Relaxed structures: MnNiP

Films of MnNiP with (010) faces were cut to different thicknesses. Each has the bulk's composition, and bare surfaces. Indices refer to the conventional cell of the ordered crystal (Pnma). The in-plane lattice was held at the bulk's, and all atoms relaxed.

The (010) surface of MnNiP (Pnma), 3.4 Å film, spin-polarized, relaxed in PBE (VASP):
12
Lattice="6.7601 0 0 0 5.8689 0 0 0 14.7198" pbc="T T F"
P 2.622 1.412 6.365
P 0.758 4.346 6.365
Ni 0.45 2.116 6.538
Ni 2.931 5.05 6.538
Mn 4.54 2.723 6.736
Mn 5.6 5.657 6.736
Mn 1.16 0.211 7.984
Mn 2.22 3.146 7.984
Ni 3.83 0.819 8.182
Ni 6.311 3.753 8.182
P 6.003 1.523 8.355
P 4.138 4.457 8.355

The (010) surface of MnNiP (Pnma), 5.2 Å film, spin-polarized, relaxed in PBE (VASP):
18
Lattice="6.7601 0 0 0 5.8689 0 0 0 16.4395" pbc="T T F"
P 2.533 1.418 6.368
P 0.847 4.352 6.368
Ni 0.44 2.14 6.533
Ni 2.94 5.074 6.533
Mn 4.501 2.716 6.624
Mn 5.639 5.65 6.624
Mn 1.17 0.139 8.22
Ni 3.794 0.857 8.22
P 5.96 1.541 8.22
Mn 2.21 3.073 8.22
Ni 6.346 3.791 8.22
P 4.18 4.475 8.22
Mn 4.501 2.716 9.815
Mn 5.639 5.65 9.815
Ni 0.44 2.14 9.907
Ni 2.94 5.074 9.907
P 2.533 1.418 10.071
P 0.847 4.352 10.071

The (010) surface of MnNiP (Pnma), 6.9 Å film, spin-polarized, relaxed in PBE (VASP):
24
Lattice="6.7601 0 0 0 5.8689 0 0 0 18.1593" pbc="T T F"
P 2.51 1.404 6.366
P 0.87 4.338 6.366
Ni 0.43 2.137 6.541
Ni 2.95 5.072 6.541
Mn 4.466 2.721 6.598
Mn 5.674 5.655 6.598
Mn 1.136 0.166 8.206
Ni 3.802 0.848 8.221
P 5.916 1.533 8.21
Mn 2.244 3.1 8.206
Ni 6.338 3.782 8.221
P 4.224 4.467 8.21
P 2.536 1.402 9.949
Ni 0.422 2.087 9.938
P 0.844 4.336 9.949
Ni 2.958 5.021 9.938
Mn 4.516 2.769 9.953
Mn 5.624 5.703 9.953
Mn 1.086 0.214 11.562
Ni 3.81 0.797 11.618
Mn 2.294 3.148 11.562
Ni 6.33 3.732 11.618
P 5.89 1.531 11.793
P 4.25 4.465 11.793
